Relaxed structures: CsLaTi2O6

In CsLaTi2O6, every La atom was replaced by Y or Nd. Each began in the structure of CsLaTi2O6, and the atoms and the lattice relaxed within its symmetry.

CsYTi2O6 (P4/mmm), held on the lattice of CsLaTi2O6, relaxed in PBE (VASP):
{"group": "P4/mmm", "cell": {"a": 4.028, "c": 7.926}, "sites": [["Cs", "1c", 0.5, 0.5, 0], ["O", "1a", 0, 0, 0], ["O", "1b", 0, 0, 0.5], ["O", "4i", 0, 0.5, 0.2919], ["Ti", "2g", 0, 0, 0.2572], ["Y", "1d", 0.5, 0.5, 0.5]]}
